Relaxed structures from a DFT study of interstitial Mg in InSb (F-43m)

They can include metastable forms and reference structures, such as a clean host or a free molecule. Learned potentials proposed many of the starting structures, and made any amorphous part.

A periodic cell (In27MgSb27, charge +2), relaxed in r2SCAN+rVV10:
55
Lattice="9.7811 0 -9.7811 0 9.7811 -9.7811 9.7811 9.7811 0" pbc="T T T"
Sb 11.458 11.409 -17.93
Sb 14.691 14.652 -17.949
Sb 17.929 17.894 -17.932
In 13.041 9.76 -16.276
Sb 11.415 8.137 -14.667
Sb 14.689 11.399 -14.684
Sb 11.383 14.628 -14.711
Sb 17.939 14.659 -14.687
Sb 14.698 17.954 -14.708
Sb 8.151 11.407 -14.625
In 6.604 6.528 -13.039
In 9.804 9.758 -13.041
In 13.045 12.953 -13.035
Mg 13.032 16.313 -13.03
Sb 17.925 11.411 -11.458
Sb 11.415 4.89 -11.421
Sb 14.665 8.135 -11.419
Sb 8.162 8.175 -11.389
Sb 4.913 11.421 -11.392
Sb 11.395 11.398 -11.394
Sb 14.705 14.64 -11.379
Sb 8.149 14.657 -11.399
Sb 11.382 17.966 -11.378
In 9.804 6.52 -9.806
In 6.535 9.795 -9.766
In 13.043 9.754 -9.802
In 9.782 13.04 -9.776
In 9.706 0.078 -9.708
In 6.599 3.187 -9.7
In 3.269 6.53 -9.691
Sb 8.15 4.947 -8.151
Sb 11.391 8.168 -8.164
Sb 14.624 11.408 -8.156
Sb 4.917 8.177 -8.132
Sb 8.155 11.427 -8.147
Sb 11.398 14.661 -8.144
In 6.59 0.075 -6.592
In 9.698 3.182 -6.6
In 13.043 6.514 -6.612
In 3.255 3.275 -6.506
In 0.015 6.516 -6.506
In 6.501 6.52 -6.492
In 9.774 9.787 -6.529
In 6.524 13.039 -6.52
Sb 4.883 4.888 -4.885
Sb 8.144 8.169 -4.908
Sb 11.391 11.421 -4.912
In 3.265 0.086 -3.263
In 0.014 3.275 -3.266
In 6.507 3.278 -3.255
In 3.26 6.512 -3.262
In 9.712 6.519 -3.265
In 6.502 9.754 -3.258
In 3.263 3.275 -0.021
In 6.511 6.516 -0.019

A periodic cell (In27MgSb27), relaxed in r2SCAN+rVV10:
55
Lattice="9.7811 0 -9.7811 0 9.7811 -9.7811 9.7811 9.7811 0" pbc="T T T"
Sb 11.422 11.44 -17.92
Sb 17.944 17.959 -17.921
Sb 14.763 14.588 -17.813
In 13.058 9.818 -16.285
In 16.288 19.538 -16.273
In 9.719 6.554 -16.206
Sb 17.791 14.523 -14.81
Sb 8.141 11.44 -14.679
Sb 14.673 11.508 -14.678
Mg 14.633 14.376 -14.714
Sb 14.657 17.828 -14.682
Sb 11.406 8.206 -14.635
Sb 11.529 14.581 -14.586
In 9.748 3.317 -13.059
In 6.582 6.448 -12.977
In 13.034 6.562 -13.018
In 3.301 9.76 -13.038
In 9.727 9.792 -13.034
In 16.303 9.848 -13.044
In 12.704 12.454 -12.818
Sb 14.527 14.524 -11.555
Sb 8.065 14.85 -11.496
Sb 11.406 4.913 -11.408
Sb 8.119 8.121 -11.439
Sb 14.643 8.229 -11.409
Sb 4.892 11.446 -11.405
Sb 17.945 11.444 -11.4
Sb 11.427 17.958 -11.395
Sb 10.959 11.243 -10.963
In 9.794 0.037 -9.769
In 6.502 3.32 -9.821
In 9.772 6.544 -9.79
In 3.366 6.563 -9.837
In 6.548 9.807 -9.821
In 9.795 13.511 -9.772
In 13.054 3.315 -9.749
In 16.227 6.592 -9.719
In 13.055 9.837 -9.732
Sb 8.627 11.242 -8.586
Sb 8.152 4.911 -8.157
Sb 4.938 8.215 -8.152
Sb 11.384 8.197 -8.178
Sb 14.702 11.449 -8.126
Sb 11.522 14.845 -8.044
In 6.752 12.46 -6.866
In 12.918 6.524 -6.645
In 3.289 3.279 -6.492
In 9.806 3.308 -6.508
In 6.548 6.563 -6.528
In 9.842 9.826 -6.488
Sb 4.905 4.955 -4.879
Sb 8.161 8.22 -4.91
Sb 11.448 11.447 -4.851
In 6.519 3.278 -3.261
In 9.853 6.582 -3.328

A periodic cell (In27MgSb27, atomic moments summing to 1 μB), relaxed in r2SCAN+rVV10:
55
Lattice="9.7811 0 -9.7811 0 9.7811 -9.7811 9.7811 9.7811 0" pbc="T T T"
In 13.049 13.052 -19.539
Sb 11.396 11.424 -17.945
Sb 14.701 14.656 -17.871
Sb 17.927 17.96 -17.946
In 13.033 9.815 -16.311
In 9.806 13.055 -16.289
In 19.532 16.309 -16.328
Sb 11.415 8.147 -14.696
Sb 8.136 11.439 -14.679
Sb 14.678 11.467 -14.667
Mg 14.655 14.552 -14.691
Sb 17.883 14.648 -14.715
Sb 14.674 17.909 -14.67
Sb 11.477 14.655 -14.639
In 9.756 9.758 -13.111
In 19.551 13.059 -13.054
In 6.599 6.574 -12.963
In 13.049 6.555 -13.03
In 3.262 9.781 -13.039
In 16.316 9.811 -13.03
In 9.801 16.287 -13.035
In 12.887 12.841 -12.89
Sb 14.632 14.65 -11.458
Sb 11.429 4.894 -11.422
Sb 8.192 8.192 -11.37
Sb 14.7 8.163 -11.402
Sb 4.885 11.44 -11.424
Sb 17.94 11.448 -11.404
Sb 8.148 14.694 -11.414
Sb 11.398 17.962 -11.417
Sb 11.28 11.27 -11.28
In 9.773 6.461 -9.788
In 6.456 9.765 -9.805
In 19.55 9.796 -9.793
In 9.784 13.098 -9.783
In 16.29 13.058 -9.793
In 6.525 16.289 -9.764
In 13.018 16.315 -9.812
In 13.108 9.773 -9.748
Sb 8.29 11.271 -8.281
Sb 11.353 8.201 -8.21
Sb 8.14 4.892 -8.131
Sb 4.871 8.152 -8.146
Sb 14.683 11.445 -8.126
Sb 11.423 14.695 -8.144
In 6.668 12.839 -6.684
In 12.954 6.602 -6.61
In 3.268 3.296 -6.512
In 6.532 6.556 -6.514
In 9.816 9.771 -6.453
In 16.302 9.779 -6.522
Sb 4.898 4.93 -4.883
Sb 8.163 8.161 -4.86
Sb 11.438 11.445 -4.879
In 6.523 3.288 -3.259

A periodic cell (In27MgSb27, charge -2), relaxed in r2SCAN+rVV10:
55
Lattice="9.7811 0 -9.7811 0 9.7811 -9.7811 9.7811 9.7811 0" pbc="T T T"
Sb 11.374 11.476 -17.92
Sb 17.909 18.021 -17.91
Sb 14.851 14.47 -17.8
In 12.997 9.856 -16.26
In 9.681 6.595 -16.213
Sb 17.798 14.477 -14.887
Sb 8.099 11.458 -14.652
Mg 14.695 14.359 -14.715
Sb 14.655 17.778 -14.678
Sb 11.351 8.249 -14.602
Sb 14.625 11.515 -14.646
Sb 11.528 14.552 -14.53
In 19.493 13.109 -13.084
In 13.077 19.541 -13.08
In 13.004 6.611 -12.994
In 9.685 9.822 -12.985
In 16.248 9.873 -13.009
In 16.378 16.16 -13.025
In 12.758 12.477 -12.748
Sb 14.517 14.574 -11.518
Sb 8.078 14.905 -11.461
Sb 11.385 4.917 -11.408
Sb 8.076 8.091 -11.441
Sb 4.873 11.462 -11.422
Sb 17.9 11.509 -11.389
Sb 11.405 18.031 -11.395
Sb 14.612 8.256 -11.345
Sb 10.956 11.311 -10.953
In 9.738 0.077 -9.789
In 6.445 3.348 -9.791
In 3.356 6.641 -9.842
In 9.763 6.552 -9.769
In 6.527 9.834 -9.83
In 13.046 3.328 -9.741
In 16.2 6.584 -9.685
In 12.991 9.839 -9.69
In 9.794 13.578 -9.704
Sb 8.71 11.19 -8.663
Sb 8.122 4.938 -8.123
Sb 11.422 8.125 -8.095
Sb 4.921 8.293 -8.129
Sb 14.658 11.483 -8.099
Sb 11.543 14.96 -8.015
In 6.812 12.239 -6.826
In 12.974 6.379 -6.641
In 3.252 3.342 -6.492
In 9.777 3.331 -6.466
In 6.532 6.63 -6.504
In 9.845 9.83 -6.48
In 16.228 9.774 -6.473
Sb 4.888 5.006 -4.856
Sb 8.152 8.283 -4.874
Sb 11.448 11.485 -4.847
In 9.849 6.603 -3.335
In 6.517 3.338 -3.226

A periodic cell (In27MgSb27, charge -2, atomic moments summing to 1.1 μB), relaxed in r2SCAN+rVV10:
55
Lattice="9.7811 0 -9.7811 0 9.7811 -9.7811 9.7811 9.7811 0" pbc="T T T"
In 13.087 13.102 -19.513
Sb 11.405 11.451 -17.936
Sb 17.92 17.982 -17.934
Sb 14.832 14.541 -17.795
In 13.04 9.822 -16.3
In 16.262 19.545 -16.273
In 9.695 6.57 -16.221
In 9.829 13.098 -16.248
Sb 17.799 14.503 -14.85
Sb 8.12 11.451 -14.677
Sb 14.668 11.483 -14.685
Mg 14.657 14.314 -14.692
Sb 14.66 17.815 -14.683
Sb 11.376 8.232 -14.632
Sb 11.56 14.527 -14.506
In 16.292 9.843 -13.057
In 19.525 13.112 -13.083
In 13.079 19.547 -13.071
In 13.023 6.603 -13.008
In 9.695 9.802 -13.019
In 16.324 16.165 -13.021
In 12.732 12.343 -12.771
Sb 8.091 8.068 -11.466
Sb 14.498 14.506 -11.544
Sb 8.053 14.93 -11.505
Sb 11.417 4.908 -11.405
Sb 14.633 8.266 -11.381
Sb 4.888 11.455 -11.43
Sb 17.93 11.469 -11.414
Sb 11.416 17.983 -11.417
Sb 10.906 11.244 -10.912
In 3.356 6.579 -9.863
In 6.553 9.814 -9.855
In 9.771 0.048 -9.791
In 6.484 3.334 -9.82
In 9.779 6.541 -9.782
In 9.79 13.587 -9.773
In 16.19 6.58 -9.716
In 13.022 9.835 -9.702
Sb 8.668 11.243 -8.643
Sb 4.94 8.239 -8.175
Sb 8.161 4.906 -8.14
Sb 11.445 8.113 -8.117
Sb 14.691 11.47 -8.119
Sb 11.541 14.911 -8.03
In 6.784 12.356 -6.852
In 12.975 6.402 -6.583
In 3.284 3.321 -6.499
In 6.562 6.604 -6.533
In 9.869 9.827 -6.526
Sb 4.909 5 -4.873
Sb 8.195 8.254 -4.915
Sb 11.453 11.469 -4.866
In 9.861 6.565 -3.36
In 6.534 3.322 -3.245

A periodic cell (In27MgSb27, charge -1, atomic moments summing to 0.5 μB), relaxed in r2SCAN+rVV10:
55
Lattice="9.7811 0 -9.7811 0 9.7811 -9.7811 9.7811 9.7811 0" pbc="T T T"
Sb 11.382 11.473 -17.913
Sb 17.913 18.008 -17.913
Sb 14.828 14.506 -17.8
In 13.008 9.852 -16.262
In 9.688 6.59 -16.211
Sb 17.792 14.498 -14.861
Sb 8.107 11.46 -14.655
Mg 14.688 14.366 -14.713
Sb 14.654 17.809 -14.679
Sb 11.359 8.24 -14.61
Sb 14.634 11.513 -14.642
Sb 11.53 14.571 -14.55
In 19.501 13.115 -13.068
In 13.073 19.547 -13.063
In 6.6 6.42 -13.011
In 13.007 6.602 -13.002
In 9.695 9.823 -12.993
In 16.26 9.863 -13.006
In 12.745 12.488 -12.761
Sb 14.526 14.575 -11.531
Sb 8.069 14.884 -11.468
Sb 11.387 4.924 -11.404
Sb 8.088 8.112 -11.431
Sb 14.612 8.246 -11.357
Sb 4.869 11.464 -11.413
Sb 17.907 11.494 -11.388
Sb 11.405 18.015 -11.391
Sb 10.961 11.3 -10.957
In 9.751 0.077 -9.775
In 6.457 3.346 -9.793
In 3.352 6.622 -9.841
In 9.756 6.55 -9.771
In 6.519 9.83 -9.822
In 13.041 3.332 -9.737
In 16.209 6.59 -9.691
In 13.001 9.837 -9.691
In 9.779 13.553 -9.711
Sb 8.693 11.184 -8.644
Sb 8.122 4.934 -8.127
Sb 11.402 8.141 -8.115
Sb 4.913 8.27 -8.13
Sb 14.662 11.476 -8.106
Sb 11.527 14.925 -8.028
In 6.799 12.289 -6.834
In 12.969 6.432 -6.641
In 3.259 3.33 -6.489
In 9.78 3.333 -6.471
In 6.529 6.614 -6.506
In 9.846 9.823 -6.468
In 16.247 9.782 -6.478
Sb 4.885 4.994 -4.86
Sb 8.148 8.258 -4.874
Sb 11.441 11.48 -4.844
In 9.852 6.597 -3.322
In 6.509 3.323 -3.233

A periodic cell (In27MgSb27, charge +1, atomic moments summing to 0.4 μB), relaxed in r2SCAN+rVV10:
55
Lattice="9.7811 0 -9.7811 0 9.7811 -9.7811 9.7811 9.7811 0" pbc="T T T"
In 13.041 13.042 -19.555
In 16.313 16.318 -19.546
Sb 11.403 11.423 -17.941
Sb 14.685 14.661 -17.892
Sb 17.937 17.946 -17.929
In 6.522 9.776 -16.299
In 13.032 9.806 -16.311
In 9.791 13.043 -16.301
In 19.546 16.3 -16.308
Sb 11.413 8.152 -14.689
Sb 8.136 11.431 -14.677
Sb 14.669 11.478 -14.676
Mg 14.664 14.554 -14.679
Sb 11.457 14.662 -14.662
Sb 17.889 14.653 -14.689
Sb 14.668 17.898 -14.674
In 9.756 9.763 -13.101
In 13.038 6.54 -13.041
In 6.6 6.59 -12.952
In 3.262 9.778 -13.039
In 16.314 9.813 -13.033
In 19.555 13.04 -13.045
In 9.806 16.315 -13.03
In 12.885 12.875 -12.896
Sb 11.422 4.891 -11.425
Sb 8.201 8.19 -11.359
Sb 14.683 8.156 -11.42
Sb 4.889 11.429 -11.424
Sb 17.94 11.426 -11.402
Sb 8.143 14.694 -11.423
Sb 14.647 14.651 -11.448
Sb 11.416 17.947 -11.404
Sb 11.284 11.292 -11.294
In 9.78 0.004 -9.782
In 9.778 6.457 -9.782
In 6.472 9.774 -9.799
In 13.098 9.78 -9.765
In 16.299 13.042 -9.786
In 9.785 13.107 -9.781
In 13.037 16.306 -9.789
Sb 8.283 11.296 -8.268
Sb 11.343 8.214 -8.222
Sb 8.138 4.891 -8.137
Sb 4.882 8.157 -8.146
Sb 14.679 11.428 -8.132
Sb 11.426 14.689 -8.136
In 6.669 12.877 -6.679
In 12.943 6.614 -6.626
In 3.276 3.284 -6.511
In 6.525 6.542 -6.519
In 9.809 9.775 -6.459
Sb 4.895 4.922 -4.887
Sb 8.15 8.155 -4.875
Sb 11.436 11.434 -4.883
In 6.516 3.281 -3.265

A periodic cell (In64MgSb64, charge +2), relaxed in r2SCAN+rVV10:
129
Lattice="-13.0415 0 13.0415 0 13.0415 13.0415 -13.0415 13.0415 0" pbc="T T T"
In -3.26 3.259 0.009
In -0.083 0.084 0.082
In -6.439 6.44 0.082
In -9.779 9.786 0.096
In -3.263 0.003 3.261
In -6.512 3.259 3.261
In -0.009 3.259 3.262
In -9.778 6.526 3.287
In -3.26 6.51 3.261
In -13.035 9.785 3.287
In -6.523 9.781 3.288
In -9.782 13.04 3.287
Sb -4.894 4.892 4.896
Sb -8.153 8.155 4.905
Sb -11.406 11.409 4.905
Sb -14.669 14.663 4.893
In -6.44 0.083 6.439
In -0.082 6.441 6.439
In -9.779 3.29 6.524
In -3.259 3.259 6.513
In -13.034 6.533 6.528
In -6.523 6.524 6.524
In -16.275 9.784 6.527
In -9.777 9.785 6.536
In -3.287 9.781 6.524
In -13.039 13.039 6.525
In -6.524 13.042 6.524
In -9.783 16.277 6.525
Sb -8.149 11.416 8.149
Sb -8.154 4.907 8.155
Sb -11.408 8.158 8.151
Sb -4.905 8.156 8.153
Sb -14.656 11.408 8.156
Sb -17.92 14.684 8.178
Sb -11.407 14.658 8.155
Sb -14.684 17.92 8.177
In -9.782 0.1 9.781
In -13.038 3.289 9.782
In -6.524 3.29 9.779
In -16.276 6.526 9.784
In -9.781 6.54 9.779
In -3.287 6.527 9.778
In -19.466 9.784 9.783
In -13.024 9.783 9.783
In -6.537 9.784 9.777
In -0.096 9.785 9.779
In -16.275 13.04 9.78
In -9.781 13.026 9.781
In -3.287 13.04 9.782
In -13.037 16.278 9.78
In -6.524 16.277 9.783
In -9.78 19.469 9.781
Sb -11.406 4.907 11.405
Sb -14.657 8.156 11.407
Sb -8.152 8.157 11.405
Sb -17.908 11.434 11.433
Sb -11.412 11.415 11.412
Sb -4.905 11.408 11.404
Sb -21.171 14.696 11.431
Sb -14.671 14.675 11.42
Sb -8.154 14.657 11.407
Sb -17.934 17.938 11.42
Sb -11.431 17.911 11.432
Sb -14.691 21.173 11.429
In -9.783 3.29 13.037
In -13.039 6.524 13.037
In -6.527 6.534 13.033
In -16.275 9.78 13.039
In -9.783 9.784 13.023
In -3.284 9.786 13.033
In -13.038 13.041 13.037
In -6.523 13.038 13.038
In -16.302 16.308 13.041
In -9.779 16.277 13.039
In -19.548 13.058 13.054
In -13.053 19.552 13.055
Sb -14.666 4.893 14.667
Sb -17.918 8.177 14.685
Sb -11.408 8.156 14.654
Sb -21.169 11.435 14.695
Sb -14.67 11.423 14.67
Sb -8.156 11.408 14.656
Sb -24.425 14.685 14.683
Sb -17.924 14.683 14.677
Sb -11.421 14.673 14.671
Sb -4.894 14.664 14.668
Sb -21.182 17.938 14.667
Sb -14.678 17.929 14.68
Sb -8.176 17.92 14.685
Sb -17.932 21.188 14.666
Sb -11.429 21.174 14.693
Sb -14.683 24.425 14.683
In -9.785 6.526 16.274
In -13.039 9.78 16.274
In -6.526 9.783 16.274
In -16.302 13.045 16.302
In -9.781 13.04 16.274
In -19.563 16.308 16.3
In -13.04 16.307 16.303
In -16.302 19.57 16.301
Sb -14.685 8.177 17.918
Sb -17.932 11.423 17.933
Sb -11.434 11.433 17.907
Sb -21.182 14.674 17.931
Sb -14.678 14.682 17.924
Sb -8.179 14.684 17.919
Sb -24.426 17.92 17.919
Sb -17.923 17.929 17.923
Sb -11.42 17.938 17.935
Sb -21.173 21.172 17.908
Sb -14.669 21.187 17.933
Sb -17.922 24.423 17.922
In -9.783 9.784 19.465
In -13.054 13.057 19.548
In -19.55 19.552 19.549
In -16.3 16.308 19.563
Sb -14.694 11.435 21.169
Sb -17.931 14.674 21.182
Sb -11.432 14.697 21.17
Sb -21.17 17.911 21.171
Sb -14.668 17.938 21.183
Sb -24.483 21.164 21.162
Sb -17.91 21.172 21.172
Sb -21.163 24.485 21.162
Mg -22.824 22.828 22.824
Sb -14.684 14.685 24.425
Sb -17.918 17.919 24.426
Sb -21.161 21.165 24.483
Sb -24.484 24.487 24.484

A periodic cell (In27MgSb27, charge +2), relaxed in r2SCAN+rVV10:
55
Lattice="9.7811 0 -9.7811 0 9.7811 -9.7811 9.7811 9.7811 0" pbc="T T T"
Sb 11.405 11.396 -17.942
Sb 14.666 14.667 -17.908
Sb 17.934 17.932 -17.939
In 9.791 13.017 -16.32
In 19.552 16.311 -16.314
In 16.315 19.548 -16.316
Sb 11.421 8.134 -14.681
Sb 8.132 11.426 -14.683
Sb 14.671 11.438 -14.671
Sb 11.444 14.667 -14.678
Mg 14.665 14.688 -14.661
Sb 17.897 14.67 -14.668
Sb 14.671 17.898 -14.674
In 9.784 9.786 -13.119
In 19.555 13.022 -13.026
In 9.794 16.309 -13.031
In 13.028 19.549 -13.031
In 6.651 6.651 -12.913
In 12.93 12.926 -12.926
Sb 11.428 4.878 -11.431
Sb 14.68 8.136 -11.424
Sb 4.883 11.427 -11.435
Sb 17.939 11.4 -11.405
Sb 8.143 14.678 -11.425
Sb 14.677 14.67 -11.442
Sb 11.408 17.933 -11.409
Sb 8.252 8.243 -11.308
Sb 11.338 11.331 -11.339
In 9.784 6.424 -9.779
In 6.441 9.787 -9.777
In 13.119 9.784 -9.782
In 3.245 13.017 -9.779
In 16.32 13.02 -9.787
In 9.782 13.103 -9.779
In 6.534 16.307 -9.776
In 13.03 16.31 -9.789
In 9.781 19.549 -9.782
Sb 11.315 8.236 -8.249
Sb 8.217 11.335 -8.222
Sb 8.134 4.879 -8.132
Sb 4.881 8.135 -8.139
Sb 14.68 11.428 -8.132
Sb 11.422 14.679 -8.138
In 12.92 6.643 -6.65
In 6.63 12.932 -6.632
In 3.267 3.271 -6.514
In 6.516 6.521 -6.512
In 3.247 9.781 -6.533
In 9.78 9.786 -6.448
Sb 4.891 4.896 -4.891
Sb 8.143 8.136 -4.882
Sb 11.428 11.428 -4.883
In 6.519 3.272 -3.266
In 3.267 6.518 -3.267
In 6.537 9.782 -3.246

A periodic cell (In27MgSb27, charge +2), relaxed in HSE06:
55
Lattice="9.7811 0 -9.7811 0 9.7811 -9.7811 9.7811 9.7811 0" pbc="T T T"
Sb 11.458 11.409 -17.93
Sb 14.691 14.652 -17.949
Sb 17.929 17.894 -17.932
In 13.041 9.76 -16.276
Sb 11.415 8.137 -14.667
Sb 14.689 11.399 -14.684
Sb 11.383 14.628 -14.711
Sb 17.939 14.659 -14.687
Sb 14.698 17.954 -14.708
Sb 8.151 11.407 -14.625
In 6.604 6.528 -13.039
In 9.804 9.758 -13.041
In 13.045 12.953 -13.035
Mg 13.032 16.313 -13.03
Sb 17.925 11.411 -11.458
Sb 11.415 4.89 -11.421
Sb 14.665 8.135 -11.419
Sb 8.162 8.175 -11.389
Sb 4.913 11.421 -11.392
Sb 11.395 11.398 -11.394
Sb 14.705 14.64 -11.379
Sb 8.149 14.657 -11.399
Sb 11.382 17.966 -11.378
In 9.804 6.52 -9.806
In 6.535 9.795 -9.766
In 13.043 9.754 -9.802
In 9.782 13.04 -9.776
In 9.706 0.078 -9.708
In 6.599 3.187 -9.7
In 3.269 6.53 -9.691
Sb 8.15 4.947 -8.151
Sb 11.391 8.168 -8.164
Sb 14.624 11.408 -8.156
Sb 4.917 8.177 -8.132
Sb 8.155 11.427 -8.147
Sb 11.398 14.661 -8.144
In 6.59 0.075 -6.592
In 9.698 3.182 -6.6
In 13.043 6.514 -6.612
In 3.255 3.275 -6.506
In 0.015 6.516 -6.506
In 6.501 6.52 -6.492
In 9.774 9.787 -6.529
In 6.524 13.039 -6.52
Sb 4.883 4.888 -4.885
Sb 8.144 8.169 -4.908
Sb 11.391 11.421 -4.912
In 3.265 0.086 -3.263
In 0.014 3.275 -3.266
In 6.507 3.278 -3.255
In 3.26 6.512 -3.262
In 9.712 6.519 -3.265
In 6.502 9.754 -3.258
In 3.263 3.275 -0.021
In 6.511 6.516 -0.019

A periodic cell (In27MgSb27, charge +1, net moment 1 μB), relaxed in HSE06:
55
Lattice="9.7811 0 -9.7811 0 9.7811 -9.7811 9.7811 9.7811 0" pbc="T T T"
Sb 11.44 11.409 -17.938
Sb 14.689 14.662 -17.946
Sb 17.934 17.916 -17.931
In 9.788 6.525 -16.296
In 13.036 9.775 -16.285
Sb 11.415 8.143 -14.668
Sb 14.688 11.403 -14.681
Sb 11.373 14.628 -14.715
Sb 17.939 14.662 -14.687
Sb 14.699 17.955 -14.701
Sb 8.144 11.407 -14.647
In 6.586 6.525 -13.036
In 9.794 9.773 -13.047
In 16.291 9.772 -13.031
In 13.045 12.975 -13.037
Mg 13.038 16.31 -13.035
Sb 11.415 4.887 -11.419
Sb 14.667 8.141 -11.417
Sb 8.163 8.171 -11.396
Sb 4.906 11.414 -11.397
Sb 11.401 11.401 -11.396
Sb 17.937 11.415 -11.436
Sb 14.714 14.643 -11.37
Sb 8.144 14.663 -11.398
Sb 11.387 17.96 -11.38
In 9.8 6.519 -9.798
In 6.535 9.792 -9.768
In 13.051 9.77 -9.793
In 9.782 13.041 -9.781
In 9.716 0.043 -9.727
In 6.576 3.191 -9.723
In 3.272 6.528 -9.712
Sb 8.147 4.939 -8.154
Sb 11.401 8.17 -8.164
Sb 4.909 8.175 -8.134
Sb 8.157 11.425 -8.146
Sb 14.644 11.413 -8.146
Sb 11.399 14.664 -8.144
In 6.573 0.041 -6.585
In 9.714 3.192 -6.588
In 13.036 6.515 -6.589
In 3.256 3.268 -6.511
In 6.507 6.52 -6.498
In 9.774 9.782 -6.529
In 6.52 13.04 -6.523
Sb 4.885 4.886 -4.885
Sb 8.141 8.172 -4.899
Sb 11.398 11.412 -4.904
In 3.264 0.046 -3.26
In 0.008 3.267 -3.266
In 6.514 3.267 -3.257
In 3.26 6.514 -3.261
In 9.721 6.518 -3.269
In 3.263 3.267 -0.01
In 6.518 6.525 -0.007

A periodic cell (In27MgSb27), relaxed in HSE06:
55
Lattice="9.7811 0 -9.7811 0 9.7811 -9.7811 9.7811 9.7811 0" pbc="T T T"
Sb 11.418 11.439 -17.925
Sb 17.939 17.962 -17.918
Sb 14.754 14.594 -17.816
In 13.054 9.819 -16.288
In 16.288 19.542 -16.272
In 9.719 6.555 -16.213
Sb 17.797 14.538 -14.795
Sb 8.141 11.442 -14.678
Sb 14.67 11.51 -14.678
Mg 14.636 14.376 -14.711
Sb 14.662 17.829 -14.68
Sb 11.403 8.205 -14.638
Sb 11.525 14.589 -14.595
In 9.749 3.313 -13.06
In 6.586 6.459 -12.973
In 13.033 6.561 -13.02
In 3.301 9.762 -13.043
In 9.724 9.791 -13.034
In 16.301 9.846 -13.045
In 12.714 12.473 -12.816
Sb 14.544 14.538 -11.549
Sb 8.072 14.845 -11.489
Sb 11.41 4.908 -11.412
Sb 8.129 8.126 -11.43
Sb 14.644 8.226 -11.406
Sb 4.891 11.446 -11.409
Sb 17.944 11.443 -11.401
Sb 11.428 17.962 -11.4
Sb 10.972 11.24 -10.974
In 9.791 0.034 -9.771
In 9.773 6.533 -9.79
In 3.359 6.562 -9.838
In 6.544 9.805 -9.825
In 16.283 13.096 -9.819
In 9.794 13.487 -9.773
In 13.054 3.311 -9.75
In 16.23 6.589 -9.719
In 13.052 9.83 -9.727
Sb 8.613 11.24 -8.575
Sb 8.149 4.907 -8.155
Sb 4.933 8.213 -8.154
Sb 11.382 8.189 -8.181
Sb 14.699 11.448 -8.126
Sb 11.513 14.839 -8.053
In 6.754 12.477 -6.853
In 12.925 6.529 -6.639
In 3.287 3.282 -6.495
In 9.806 3.306 -6.509
In 6.546 6.561 -6.527
In 9.847 9.821 -6.494
Sb 4.903 4.953 -4.878
Sb 8.163 8.217 -4.911
Sb 11.448 11.448 -4.855
In 6.521 3.281 -3.26
In 9.852 6.58 -3.325

A periodic cell (In27MgSb27, charge -2), relaxed in HSE06:
55
Lattice="9.7811 0 -9.7811 0 9.7811 -9.7811 9.7811 9.7811 0" pbc="T T T"
Sb 11.374 11.479 -17.921
Sb 17.908 18.023 -17.907
Sb 14.837 14.48 -17.806
In 12.999 9.857 -16.264
In 9.683 6.595 -16.211
Sb 17.805 14.489 -14.872
Sb 8.101 11.46 -14.652
Mg 14.695 14.349 -14.715
Sb 14.655 17.778 -14.679
Sb 11.353 8.251 -14.604
Sb 14.622 11.507 -14.642
Sb 11.523 14.56 -14.538
In 19.495 13.108 -13.085
In 13.08 19.546 -13.086
In 13.004 6.612 -12.994
In 9.684 9.822 -12.984
In 16.255 9.875 -13.007
In 16.368 16.161 -13.028
In 12.76 12.483 -12.75
Sb 14.521 14.58 -11.514
Sb 8.08 14.898 -11.455
Sb 11.385 4.915 -11.407
Sb 8.079 8.09 -11.441
Sb 4.876 11.462 -11.422
Sb 17.906 11.51 -11.386
Sb 11.41 18.036 -11.398
Sb 14.615 8.257 -11.348
Sb 10.963 11.305 -10.959
In 9.74 0.075 -9.785
In 9.759 6.547 -9.769
In 3.349 6.636 -9.839
In 6.527 9.83 -9.833
In 16.224 13.128 -9.795
In 13.048 3.325 -9.743
In 16.203 6.586 -9.684
In 12.992 9.84 -9.685
In 9.793 13.557 -9.704
Sb 8.696 11.187 -8.658
Sb 8.121 4.93 -8.126
Sb 11.414 8.127 -8.101
Sb 4.918 8.289 -8.131
Sb 14.659 11.485 -8.098
Sb 11.532 14.95 -8.02
In 6.811 12.248 -6.816
In 12.977 6.386 -6.635
In 3.254 3.345 -6.493
In 9.78 3.332 -6.465
In 6.534 6.628 -6.508
In 9.845 9.832 -6.484
In 16.227 9.777 -6.47
Sb 4.889 5.007 -4.856
Sb 8.152 8.281 -4.876
Sb 11.447 11.486 -4.852
In 9.849 6.605 -3.329
In 6.519 3.338 -3.227

A periodic cell (In27MgSb27, charge -1, net moment 1 μB), relaxed in HSE06:
55
Lattice="9.7811 0 -9.7811 0 9.7811 -9.7811 9.7811 9.7811 0" pbc="T T T"
Sb 11.388 11.468 -17.918
Sb 17.922 18.001 -17.901
Sb 14.782 14.555 -17.81
In 13.014 9.846 -16.267
In 9.703 6.578 -16.211
Sb 17.805 14.539 -14.822
Sb 8.119 11.462 -14.654
Mg 14.69 14.355 -14.708
Sb 14.658 17.837 -14.671
Sb 11.366 8.238 -14.617
Sb 14.627 11.509 -14.646
Sb 11.513 14.596 -14.569
In 3.285 9.782 -13.06
In 19.501 13.11 -13.072
In 13.006 6.597 -13.004
In 9.693 9.811 -12.993
In 16.273 9.868 -13.011
In 16.352 16.216 -13.017
In 12.755 12.534 -12.766
Sb 14.54 14.592 -11.515
Sb 8.079 14.861 -11.454
Sb 11.389 4.916 -11.407
Sb 8.089 8.108 -11.432
Sb 14.624 8.241 -11.369
Sb 4.876 11.465 -11.408
Sb 17.919 11.486 -11.386
Sb 11.418 18.01 -11.385
Sb 10.986 11.289 -10.981
In 9.755 0.061 -9.771
In 9.749 6.537 -9.777
In 3.334 6.596 -9.824
In 6.516 9.81 -9.827
In 16.237 13.115 -9.806
In 13.044 3.328 -9.74
In 16.224 6.599 -9.693
In 13.009 9.833 -9.69
In 9.783 13.493 -9.713
Sb 8.649 11.183 -8.614
Sb 8.12 4.92 -8.134
Sb 11.387 8.148 -8.135
Sb 4.904 8.253 -8.132
Sb 14.666 11.477 -8.108
Sb 11.507 14.894 -8.033
In 6.792 12.373 -6.816
In 12.97 6.482 -6.614
In 6.473 0.01 -6.482
In 3.26 3.325 -6.491
In 9.787 3.329 -6.479
In 6.526 6.6 -6.513
In 9.849 9.815 -6.475
Sb 4.883 4.988 -4.861
Sb 8.145 8.243 -4.878
Sb 11.436 11.478 -4.852
In 9.848 6.602 -3.3
In 6.51 3.321 -3.24
